Relaxed structures: Sr2HfTiO6

A uniaxial stress strained Sr2HfTiO6 along [100]. Positive strain is tensile. The atoms and the rest of the lattice relaxed, so that the only stress is the imposed one.

Sr2HfTiO6 (Amm2), -2.4% uniaxial strain along [100], relaxed in r2SCAN (VASP):
{"group": "Amm2", "cell": {"a": 7.769, "b": 5.749, "c": 5.79}, "sites": [["Hf", "2b", 0.5, 0, 0.5049], ["O", "4c", 0.2398, 0, 0.5278], ["O", "4d", 0, 0.243, 0.2628], ["O", "4e", 0.5, 0.2484, 0.7621], ["Sr", "4c", 0.2404, 0, 0.9861], ["Ti", "2a", 0, 0, 0.4754]]}

Sr2HfTiO6 (Amm2), -2.4% uniaxial strain along [100], relaxed in PBEsol (VASP):
{"group": "Amm2", "cell": {"a": 7.73, "b": 5.732, "c": 5.785}, "sites": [["Hf", "2b", 0.5, 0, 0.5044], ["O", "4c", 0.2393, 0, 0.5318], ["O", "4d", 0, 0.2431, 0.2625], ["O", "4e", 0.5, 0.2468, 0.7644], ["Sr", "4c", 0.24, 0, 0.9816], ["Ti", "2a", 0, 0, 0.4729]]}

Sr2HfTiO6 (Amm2), -1.2% uniaxial strain along [100], relaxed in r2SCAN (VASP):
{"group": "Amm2", "cell": {"a": 7.865, "b": 5.729, "c": 5.764}, "sites": [["Hf", "2b", 0.5, 0, 0.5056], ["O", "4c", 0.2401, 0, 0.5231], ["O", "4d", 0, 0.2445, 0.2634], ["O", "4e", 0.5, 0.2477, 0.7624], ["Sr", "4c", 0.2402, 0, 0.9881], ["Ti", "2a", 0, 0, 0.4782]]}

Sr2HfTiO6 (Amm2), -1.2% uniaxial strain along [100], relaxed in PBEsol (VASP):
{"group": "Amm2", "cell": {"a": 7.825, "b": 5.713, "c": 5.76}, "sites": [["Hf", "2b", 0.5, 0, 0.5054], ["O", "4c", 0.2396, 0, 0.527], ["O", "4d", 0, 0.2446, 0.2631], ["O", "4e", 0.5, 0.2457, 0.7653], ["Sr", "4c", 0.2397, 0, 0.983], ["Ti", "2a", 0, 0, 0.4754]]}

Sr2HfTiO6 (Amm2), +1.2% uniaxial strain along [100], relaxed in r2SCAN (VASP):
{"group": "Amm2", "cell": {"a": 8.056, "b": 5.696, "c": 5.721}, "sites": [["Hf", "2b", 0.5, 0, 0.506], ["O", "4c", 0.2405, 0, 0.5167], ["O", "4d", 0, 0.2467, 0.2646], ["O", "4e", 0.5, 0.2469, 0.7623], ["Sr", "4c", 0.2397, 0, 0.9909], ["Ti", "2a", 0, 0, 0.4828]]}

Sr2HfTiO6 (Amm2), +1.2% uniaxial strain along [100], relaxed in PBEsol (VASP):
{"group": "Amm2", "cell": {"a": 8.015, "b": 5.68, "c": 5.717}, "sites": [["Hf", "2b", 0.5, 0, 0.5061], ["O", "4c", 0.2401, 0, 0.5198], ["O", "4d", 0, 0.247, 0.2646], ["O", "4e", 0.5, 0.244, 0.7665], ["Sr", "4c", 0.2392, 0, 0.9851], ["Ti", "2a", 0, 0, 0.4797]]}

Sr2HfTiO6 (Amm2), +2.4% uniaxial strain along [100], relaxed in r2SCAN (VASP):
{"group": "Amm2", "cell": {"a": 8.151, "b": 5.681, "c": 5.704}, "sites": [["Hf", "2b", 0.5, 0, 0.5059], ["O", "4c", 0.2406, 0, 0.5146], ["O", "4d", 0, 0.2475, 0.2652], ["O", "4e", 0.5, 0.2466, 0.762], ["Sr", "4c", 0.2394, 0, 0.9918], ["Ti", "2a", 0, 0, 0.4845]]}

Sr2HfTiO6 (Amm2), +2.4% uniaxial strain along [100], relaxed in PBEsol (VASP):
{"group": "Amm2", "cell": {"a": 8.11, "b": 5.665, "c": 5.699}, "sites": [["Hf", "2b", 0.5, 0, 0.5061], ["O", "4c", 0.2403, 0, 0.5172], ["O", "4d", 0, 0.2479, 0.2652], ["O", "4e", 0.5, 0.2433, 0.767], ["Sr", "4c", 0.239, 0, 0.9857], ["Ti", "2a", 0, 0, 0.4814]]}

Sr2HfTiO6 (Amm2), +2.4% uniaxial strain along [100], other dimensions held, relaxed in r2SCAN (VASP):
{"group": "Amm2", "cell": {"a": 8.151, "b": 5.712, "c": 5.742}, "sites": [["Hf", "2b", 0.5, 0, 0.5059], ["O", "4c", 0.2406, 0, 0.5164], ["O", "4d", 0, 0.2466, 0.2666], ["O", "4e", 0.5, 0.2463, 0.763], ["Sr", "4c", 0.2396, 0, 0.989], ["Ti", "2a", 0, 0, 0.4819]]}

Sr2HfTiO6 (Amm2), +2.4% uniaxial strain along [100], other dimensions held, relaxed in PBEsol (VASP):
{"group": "Amm2", "cell": {"a": 8.11, "b": 5.695, "c": 5.738}, "sites": [["Hf", "2b", 0.5, 0, 0.5061], ["O", "4c", 0.2402, 0, 0.5192], ["O", "4d", 0, 0.2471, 0.2668], ["O", "4e", 0.5, 0.2433, 0.7675], ["Sr", "4c", 0.2391, 0, 0.9827], ["Ti", "2a", 0, 0, 0.4793]]}
